Computed properties of Cu4Ge2Se3S3 (Pmm2)

Cu4Ge2Se3S3 was modelled from Cu2GeSe3 (Imm2) by making a 1 + 1 superlattice of Se and S (001) planes.

How was it computed?
We optimised the atoms and lattice with plane-wave r2SCAN in VASP, keeping the symmetry. For comparison we relaxed it with PBEsol (VASP) and the machine-learned potential PET-OMAD-S.

Computing times, on virtual CPUs of a shared Intel Xeon server
Method | k-points | One run
r2SCAN (VASP) | 8×6×3 | not given
r2SCAN (GPAW) | 8×6×3 | 3.4 min on 8 CPUs
PBEsol (VASP) | 8×6×3 | not given
SCAN (VASP) | 8×6×3 | not given
TM (VASP) | 8×6×3 | not given
HSE06 (VASP) | 8×6×4 | not given
PET-OMAD-S | n/a | under 1 s on 1 CPU
One run is the wall time to compute the 12-atom cell from scratch, at fixed geometry with those k-points, plus any analysis of its bands, orbitals and charges, which differs between methods. HSE06 (VASP) takes its exact exchange from every second k-point along each axis.

The formation energy's elemental references include the S8 molecule. The density of states is a broadened average over interpolated bands, and can be 20% or more from the value at the Fermi level itself.

Where are the atoms?
The crystal is orthorhombic (Pmm2). Its primitive cell in POSCAR format:
Cu4Ge2Se3S3
1.0
0 3.8695 0
0 0 5.4131
11.3959 0 0
Cu Ge S Se
4 2 3 3
Direct
0.5 0.4716 0.1689
0 0.027 0.6662
0.5 0.4716 0.8311
0 0.027 0.3338
0 0.0357 0
0.5 0.5235 0.5
0 0.2634 0.5
0 0.2585 0.8345
0 0.2585 0.1655
0.5 0.7537 0
0.5 0.7623 0.3278
0.5 0.7623 0.6722

What is known of its stability?
At 0 K, PET-OMAD-S finds no imaginary vibration in a supercell of 48 atoms.

What does the calculation predict?
Method | Formation energy (eV/atom) | Volume per atom (Å³) | Bulk modulus (GPa) | Density of states within 0.4 eV of E_F (states/eV per atom)
r2SCAN | −0.353 | 19.89 | n/a | 0.15
PBEsol | −0.293 | 19.54 | n/a | 0.18
PET-OMAD-S | −0.295 | 19.48 | 74 | n/a

It has no band gap in r2SCAN.